Relaxed structures: Mg2Zn3S4Se

A uniaxial stress strained Mg2Zn3S4Se along [11-20]. Positive strain is tensile. Indices refer to the conventional cell of the ordered crystal (R3m). The atoms and the rest of the lattice relaxed, so that the only stress is the imposed one.

Mg2Zn3S4Se (R3m), +1.5% uniaxial strain along [11-20], relaxed in PBE (VASP):
{"group": "Cm", "cell": {"a": 6.809, "b": 4.014, "c": 16.347, "beta": 98.12}, "sites": [["Mg", "2a", 0.0013, 0, 0.9944], ["Mg", "2a", 0.4657, 0, 0.4087], ["S", "2a", 0.0146, 0.5, 0.5614], ["S", "2a", 0.0514, 0, 0.147], ["S", "2a", 0.3206, 0, 0.9436], ["S", "2a", 0.4172, 0.5, 0.7526], ["Se", "2a", 0.281, 0.5, 0.3454], ["Zn", "2a", 0.2314, 0.5, 0.1924], ["Zn", "2a", 0.268, 0, 0.7979], ["Zn", "2a", 0.3654, 0.5, 0.6068]]}

Mg2Zn3S4Se (R3m), +3% uniaxial strain along [11-20], relaxed in PBE (VASP):
{"group": "Cm", "cell": {"a": 6.767, "b": 4.074, "c": 16.301, "beta": 98.24}, "sites": [["Mg", "2a", 0.0044, 0, 0.994], ["Mg", "2a", 0.4614, 0, 0.4084], ["S", "2a", 0.009, 0.5, 0.5615], ["S", "2a", 0.0539, 0, 0.1471], ["S", "2a", 0.3268, 0, 0.9439], ["S", "2a", 0.417, 0.5, 0.7529], ["Se", "2a", 0.28, 0.5, 0.3457], ["Zn", "2a", 0.232, 0.5, 0.1921], ["Zn", "2a", 0.2701, 0, 0.7978], ["Zn", "2a", 0.3621, 0.5, 0.6066]]}

Mg2Zn3S4Se (R3m), +4.5% uniaxial strain along [11-20], relaxed in PBE (VASP):
{"group": "Cm", "cell": {"a": 6.723, "b": 4.133, "c": 16.254, "beta": 98.37}, "sites": [["Mg", "2a", 0.0085, 0, 0.9937], ["Mg", "2a", 0.4568, 0, 0.4081], ["S", "2a", 0.0023, 0.5, 0.5616], ["S", "2a", 0.0567, 0, 0.1473], ["S", "2a", 0.3342, 0, 0.9442], ["S", "2a", 0.4168, 0.5, 0.753], ["Se", "2a", 0.2789, 0.5, 0.3461], ["Zn", "2a", 0.2331, 0.5, 0.1921], ["Zn", "2a", 0.2721, 0, 0.7977], ["Zn", "2a", 0.3573, 0.5, 0.6062]]}

Mg2Zn3S4Se (R3m), +4.5% uniaxial strain along [11-20], other dimensions held, relaxed in PBE (VASP):
{"group": "Cm", "cell": {"a": 6.85, "b": 4.133, "c": 16.392, "beta": 98.01}, "sites": [["Mg", "2a", 0.0388, 0.5, 0.5921], ["Mg", "2a", 0.4965, 0.5, 0.0064], ["S", "2a", 0.0831, 0, 0.247], ["S", "2a", 0.1734, 0.5, 0.0559], ["S", "2a", 0.4459, 0.5, 0.8529], ["S", "2a", 0.4899, 0, 0.4385], ["Se", "2a", 0.2192, 0, 0.6539], ["Zn", "2a", 0.1379, 0, 0.3935], ["Zn", "2a", 0.2311, 0.5, 0.2021], ["Zn", "2a", 0.2674, 0, 0.8077]]}
